Relaxed structures: BaSrPCl

In BaSrPCl, every P atom was replaced by N or Sb. Each began in the structure of BaSrPCl, and the atoms and the lattice relaxed within its symmetry.

BaSrPCl (R3m), relaxed in PBEsol+D3(BJ) (GPAW):
{"group": "R3m", "cell": {"a": 4.434, "c": 21.29}, "sites": [["Ba", "3a", 0, 0, 0.0025], ["Cl", "3a", 0, 0, 0.7659], ["P", "3a", 0, 0, 0.2558], ["Sr", "3a", 0, 0, 0.5179]]}

BaSrPCl (R3m), relaxed in HSE06 (VASP):
{"group": "R3m", "cell": {"a": 4.534, "c": 22.19}, "sites": [["Ba", "3a", 0, 0, 0.9999], ["Cl", "3a", 0, 0, 0.7649], ["P", "3a", 0, 0, 0.2564], ["Sr", "3a", 0, 0, 0.521]]}

BaSrNCl (R3m), relaxed in PBEsol+D3(BJ) (GPAW):
{"group": "R3m", "cell": {"a": 3.898, "c": 21.682}, "sites": [["Ba", "3a", 0, 0, 0.0095], ["Cl", "3a", 0, 0, 0.232], ["N", "3a", 0, 0, 0.7437], ["Sr", "3a", 0, 0, 0.4727]]}

BaSrSbCl (R3m), relaxed in PBEsol+D3(BJ) (GPAW):
{"group": "R3m", "cell": {"a": 4.79, "c": 20.34}, "sites": [["Ba", "3a", 0, 0, 0.0126], ["Cl", "3a", 0, 0, 0.7638], ["Sb", "3a", 0, 0, 0.2555], ["Sr", "3a", 0, 0, 0.5102]]}
